Relaxed structures: LuScSi2O7

Hydrostatic pressure was applied to LuScSi2O7. The atoms and the lattice relaxed at each pressure.

LuScSi2O7 (C2), relaxed in PBEsol (GPAW):
{"group": "C2", "cell": {"a": 6.631, "b": 8.644, "c": 4.716, "beta": 102.01}, "sites": [["Lu", "2a", 0, 0.6989, 0], ["O", "2b", 0, 0.9708, 0.5], ["O", "4c", 0.1089, 0.5023, 0.2793], ["O", "4c", 0.2226, 0.1595, 0.2207], ["O", "4c", 0.2486, 0.3474, 0.7896], ["Sc", "2a", 0, 0.3136, 0], ["Si", "4c", 0.2238, 0.9992, 0.4105]]}

LuScSi2O7 (C2), relaxed in vdW-DF-cx (SIESTA):
{"group": "C2", "cell": {"a": 6.671, "b": 8.619, "c": 4.691, "beta": 101.85}, "sites": [["Lu", "2a", 0, 0.7028, 0], ["O", "2b", 0, 0.964, 0.5], ["O", "4c", 0.1096, 0.5043, 0.2758], ["O", "4c", 0.2223, 0.1604, 0.2224], ["O", "4c", 0.2445, 0.3462, 0.785], ["Sc", "2a", 0, 0.3129, 0], ["Si", "4c", 0.2243, 0.9993, 0.4132]]}

LuScSi2O7 (C2), at 2 GPa, relaxed in r2SCAN (VASP):
{"group": "C2", "cell": {"a": 6.637, "b": 8.613, "c": 4.678, "beta": 101.88}, "sites": [["Lu", "2a", 0, 0.6995, 0], ["O", "2b", 0, 0.9718, 0.5], ["O", "4c", 0.1128, 0.5024, 0.2802], ["O", "4c", 0.2226, 0.1579, 0.2234], ["O", "4c", 0.2485, 0.3485, 0.7861], ["Sc", "2a", 0, 0.3131, 0], ["Si", "4c", 0.2219, 0.999, 0.4124]]}

LuScSi2O7 (C2), at 2 GPa, relaxed in PBEsol (GPAW):
{"group": "C2", "cell": {"a": 6.614, "b": 8.587, "c": 4.696, "beta": 101.85}, "sites": [["Lu", "2a", 0, 0.7004, 0], ["O", "2b", 0, 0.9692, 0.5], ["O", "4c", 0.1087, 0.5028, 0.2779], ["O", "4c", 0.223, 0.1602, 0.2217], ["O", "4c", 0.247, 0.3465, 0.7876], ["Sc", "2a", 0, 0.3131, 0], ["Si", "4c", 0.2246, 0.9992, 0.412]]}

LuScSi2O7 (C2), at 2 GPa, relaxed in vdW-DF-cx (SIESTA):
{"group": "C2", "cell": {"a": 6.655, "b": 8.556, "c": 4.67, "beta": 101.64}, "sites": [["Lu", "2a", 0, 0.7048, 0], ["O", "2b", 0, 0.9622, 0.5], ["O", "4c", 0.1096, 0.505, 0.2741], ["O", "4c", 0.2227, 0.161, 0.2233], ["O", "4c", 0.2425, 0.3451, 0.7823], ["Sc", "2a", 0, 0.3123, 0], ["Si", "4c", 0.2251, 0.9993, 0.4149]]}

LuScSi2O7 (C2), at 4 GPa, relaxed in r2SCAN (VASP):
{"group": "C2", "cell": {"a": 6.621, "b": 8.556, "c": 4.66, "beta": 101.7}, "sites": [["Lu", "2a", 0, 0.7012, 0], ["O", "2b", 0, 0.9701, 0.5], ["O", "4c", 0.1127, 0.503, 0.2787], ["O", "4c", 0.223, 0.1585, 0.2244], ["O", "4c", 0.2467, 0.3476, 0.7839], ["Sc", "2a", 0, 0.3126, 0], ["Si", "4c", 0.2228, 0.999, 0.414]]}

LuScSi2O7 (C2), at 4 GPa, relaxed in PBEsol (GPAW):
{"group": "C2", "cell": {"a": 6.599, "b": 8.528, "c": 4.676, "beta": 101.65}, "sites": [["Lu", "2a", 0, 0.7022, 0], ["O", "2b", 0, 0.9675, 0.5], ["O", "4c", 0.1086, 0.5034, 0.2762], ["O", "4c", 0.2235, 0.1608, 0.2228], ["O", "4c", 0.2451, 0.3455, 0.7851], ["Sc", "2a", 0, 0.3125, 0], ["Si", "4c", 0.2254, 0.9992, 0.4136]]}

LuScSi2O7 (C2), at 4 GPa, relaxed in vdW-DF-cx (SIESTA):
{"group": "C2", "cell": {"a": 6.641, "b": 8.488, "c": 4.65, "beta": 101.39}, "sites": [["Lu", "2a", 0, 0.707, 0], ["O", "2b", 0, 0.9605, 0.5], ["O", "4c", 0.1098, 0.5057, 0.2721], ["O", "4c", 0.2232, 0.1616, 0.2243], ["O", "4c", 0.2404, 0.3438, 0.7791], ["Sc", "2a", 0, 0.3116, 0], ["Si", "4c", 0.226, 0.9993, 0.417]]}

LuScSi2O7 (C2), at 8 GPa, relaxed in r2SCAN (VASP):
{"group": "C2", "cell": {"a": 6.595, "b": 8.436, "c": 4.626, "beta": 101.28}, "sites": [["Lu", "2a", 0, 0.7051, 0], ["O", "2b", 0, 0.9667, 0.5], ["O", "4c", 0.1127, 0.5044, 0.2752], ["O", "4c", 0.2238, 0.1596, 0.2262], ["O", "4c", 0.2427, 0.3455, 0.7785], ["Sc", "2a", 0, 0.3114, 0], ["Si", "4c", 0.2245, 0.9989, 0.4175]]}

LuScSi2O7 (C2), at 8 GPa, relaxed in PBEsol (GPAW):
{"group": "C2", "cell": {"a": 6.575, "b": 8.399, "c": 4.64, "beta": 101.18}, "sites": [["Lu", "2a", 0, 0.7065, 0], ["O", "2b", 0, 0.9641, 0.5], ["O", "4c", 0.1087, 0.5048, 0.2725], ["O", "4c", 0.2246, 0.1622, 0.2248], ["O", "4c", 0.2409, 0.343, 0.7789], ["Sc", "2a", 0, 0.3111, 0], ["Si", "4c", 0.2273, 0.9992, 0.4176]]}

LuScSi2O7 (C2), at 8 GPa, relaxed in vdW-DF-cx (SIESTA):
{"group": "C2", "cell": {"a": 6.617, "b": 8.339, "c": 4.616, "beta": 100.81}, "sites": [["Lu", "2a", 0, 0.7124, 0], ["O", "2b", 0, 0.9572, 0.5], ["O", "4c", 0.1103, 0.5074, 0.2676], ["O", "4c", 0.2246, 0.1628, 0.226], ["O", "4c", 0.2356, 0.3407, 0.771], ["Sc", "2a", 0, 0.31, 0], ["Si", "4c", 0.2281, 0.9994, 0.4218]]}
